Relaxed structures: NbV2Si6

Films of NbV2Si6 with (001) faces were cut to different thicknesses. Each has the bulk's composition, and bare surfaces. Indices refer to the conventional cell of the ordered crystal (C222). On the hexagonal axes of the simpler crystal in which V and Nb aren't told apart, (001) is of the type {0001}. The in-plane lattice was held at the bulk's, and all atoms relaxed.

The (001) surface of NbV2Si6 (C222), 6.4 Å film, relaxed in PBE (GPAW):
9
Lattice="4.6589 0.0001 0 -2.2978 4.0528 0 0 0 17.3742" pbc="T T F"
Si 1.189 0.581 6.444
Si 1.172 3.472 6.444
V -1.149 2.026 6.664
Si 3.539 0.652 8.687
Nb 1.181 2.026 8.687
Si -1.178 3.401 8.687
V 2.329 0 10.711
Si -0.081 1.321 10.93
Si 2.442 2.732 10.93

The (001) surface of NbV2Si6 (C222), 12.9 Å film, relaxed in PBE (GPAW):
18
Lattice="4.6589 0.0001 0 -2.2978 4.0528 0 0 0 23.8193" pbc="T T F"
Si 1.191 0.573 6.428
Si 1.17 3.48 6.428
V -1.149 2.026 6.67
Si 3.537 0.647 8.69
Nb 1.181 2.026 8.653
Si -1.176 3.406 8.69
V 2.329 0 10.829
Si -0.016 1.315 10.867
Si 2.377 2.738 10.867
Si 1.152 0.634 12.953
V -1.149 2.026 12.99
Si 1.209 3.419 12.953
Si 3.543 0.657 15.13
Si -1.182 3.396 15.13
Nb 1.181 2.026 15.167
V 2.329 0 17.15
Si -0.089 1.319 17.391
Si 2.45 2.734 17.391

The (001) surface of NbV2Si6 (C222), 19.3 Å film, relaxed in PBE (GPAW):
27
Lattice="4.6589 0.0001 0 -2.2978 4.0528 0 0 0 30.2645" pbc="T T F"
Si 1.191 0.574 6.418
Si 1.17 3.479 6.418
V -1.149 2.026 6.663
Nb 1.181 2.026 8.642
Si 3.536 0.645 8.682
Si -1.175 3.408 8.682
V 2.329 0 10.822
Si -0.018 1.318 10.857
Si 2.379 2.735 10.857
Si 1.141 0.63 12.94
Si 1.22 3.423 12.94
V -1.149 2.026 12.987
Si 3.53 0.658 15.132
Nb 1.181 2.026 15.132
Si -1.169 3.395 15.132
V 2.329 0 17.277
Si -0.015 1.304 17.325
Si 2.376 2.749 17.325
Si 1.155 0.635 19.408
V -1.149 2.026 19.443
Si 1.206 3.418 19.408
Si 3.544 0.659 21.583
Nb 1.181 2.026 21.622
Si -1.183 3.394 21.583
V 2.329 0 23.602
Si -0.088 1.319 23.846
Si 2.449 2.734 23.846
